Relaxed structures: CaZn5

In CaZn5, every Ca atom was replaced by Sr or Y. Each began in the structure of CaZn5, and the atoms and the lattice relaxed within its symmetry.

CaZn5 (P6/mmm), relaxed in WC (SIESTA):
{"group": "P6/mmm", "cell": {"a": 5.273, "c": 4.16}, "sites": [["Ca", "1a", 0, 0, 0], ["Zn", "2c", "1/3", "2/3", 0], ["Zn", "3g", 0, 0.5, 0.5]]}

SrZn5 (P6/mmm), relaxed in WC (SIESTA):
{"group": "P6/mmm", "cell": {"a": 5.419, "c": 4.203}, "sites": [["Sr", "1a", 0, 0, 0], ["Zn", "2c", "1/3", "2/3", 0], ["Zn", "3g", 0, 0.5, 0.5]]}

YZn5 (P6/mmm), relaxed in WC (SIESTA):
{"group": "P6/mmm", "cell": {"a": 5.192, "c": 4.135}, "sites": [["Y", "1a", 0, 0, 0], ["Zn", "2c", "1/3", "2/3", 0], ["Zn", "3g", 0, 0.5, 0.5]]}

SrZn5 (P6/mmm), held on the lattice of CaZn5, relaxed in PBEsol (VASP):
{"group": "P6/mmm", "cell": {"a": 5.293, "c": 4.145}, "sites": [["Sr", "1a", 0, 0, 0], ["Zn", "2c", "1/3", "2/3", 0], ["Zn", "3g", 0, 0.5, 0.5]]}

SrZn5 (P6/mmm), held on the lattice of CaZn5, relaxed in WC (SIESTA):
{"group": "P6/mmm", "cell": {"a": 5.273, "c": 4.161}, "sites": [["Sr", "1a", 0, 0, 0], ["Zn", "2c", "1/3", "2/3", 0], ["Zn", "3g", 0, 0.5, 0.5]]}
